Relaxed structures: SiC

A uniaxial stress strained SiC along [1-100]. Positive strain is tensile. The atoms and the rest of the lattice relaxed, so that the only stress is the imposed one.

SiC (P63mc), -1% uniaxial strain along [1-100], relaxed in PBE (VASP):
{"group": "Cmc2_1", "cell": {"a": 3.098, "b": 5.301, "c": 5.078}, "sites": [["C", "4a", 0, 0.3323, 0.1248], ["Si", "4a", 0, 0.3332, 0.5002]]}

SiC (P63mc), -2% uniaxial strain along [1-100], relaxed in PBE (VASP):
{"group": "Cmc2_1", "cell": {"a": 3.105, "b": 5.248, "c": 5.081}, "sites": [["C", "4a", 0, 0.3312, 0.1251], ["Si", "4a", 0, 0.3331, 0.4999]]}

SiC (P63mc), -3% uniaxial strain along [1-100], relaxed in PBE (VASP):
{"group": "Cmc2_1", "cell": {"a": 3.113, "b": 5.194, "c": 5.084}, "sites": [["C", "4a", 0, 0.3299, 0.1254], ["Si", "4a", 0, 0.333, 0.4996]]}

SiC (P63mc), -3% uniaxial strain along [1-100], other dimensions held, relaxed in PBE (VASP):
{"group": "Cmc2_1", "cell": {"a": 3.092, "b": 5.194, "c": 5.074}, "sites": [["C", "4a", 0, 0.3305, 0.1255], ["Si", "4a", 0, 0.333, 0.4995]]}
